Relaxed structures: MgRh2O4

In MgRh2O4, one Mg atom in 8 was replaced by Cu, In or Au. All runs used one cell of 56 atoms, in which the atoms and the lattice relaxed.

Cu substituting for Mg in MgRh2O4 (Fd-3m), 1 in 8, spin-polarized, relaxed in PBE:
{"group": "P-43m", "cell": {"a": 8.623}, "sites": [["Cu", "1b", 0.5, 0.5, 0.5], ["Mg", "3d", 0, 0, 0.5], ["Mg", "4e", 0.2522, 0.2522, 0.7478], ["O", "4e", 0.1149, 0.1149, 0.8851], ["O", "4e", 0.3617, 0.3617, 0.3617], ["O", "12i", 0.1152, 0.3861, 0.6139], ["O", "12i", 0.1354, 0.1354, 0.3644], ["Rh", "4e", 0.1249, 0.1249, 0.1249], ["Rh", "12i", 0.125, 0.375, 0.375]]}

In substituting for Mg in MgRh2O4 (Fd-3m), 1 in 8, relaxed in PBE:
{"group": "P-43m", "cell": {"a": 8.665}, "sites": [["In", "1b", 0.5, 0.5, 0.5], ["Mg", "3d", 0, 0, 0.5], ["Mg", "4e", 0.2506, 0.2506, 0.7494], ["O", "4e", 0.1145, 0.1145, 0.8855], ["O", "4e", 0.3564, 0.3564, 0.3564], ["O", "12i", 0.1168, 0.3869, 0.6131], ["O", "12i", 0.1343, 0.1343, 0.363], ["Rh", "4e", 0.1243, 0.1243, 0.1243], ["Rh", "12i", 0.1219, 0.3738, 0.3738]]}

Au substituting for Mg in MgRh2O4 (Fd-3m), 1 in 8, spin-polarized, relaxed in PBE:
{"group": "P-43m", "cell": {"a": 8.663}, "sites": [["Au", "1b", 0.5, 0.5, 0.5], ["Mg", "3d", 0, 0, 0.5], ["Mg", "4e", 0.2539, 0.2539, 0.7461], ["O", "4e", 0.1153, 0.1153, 0.8847], ["O", "4e", 0.3517, 0.3517, 0.3517], ["O", "12i", 0.1169, 0.388, 0.612], ["O", "12i", 0.1335, 0.1335, 0.3624], ["Rh", "4e", 0.1239, 0.1239, 0.1239], ["Rh", "12i", 0.1221, 0.3732, 0.3732]]}
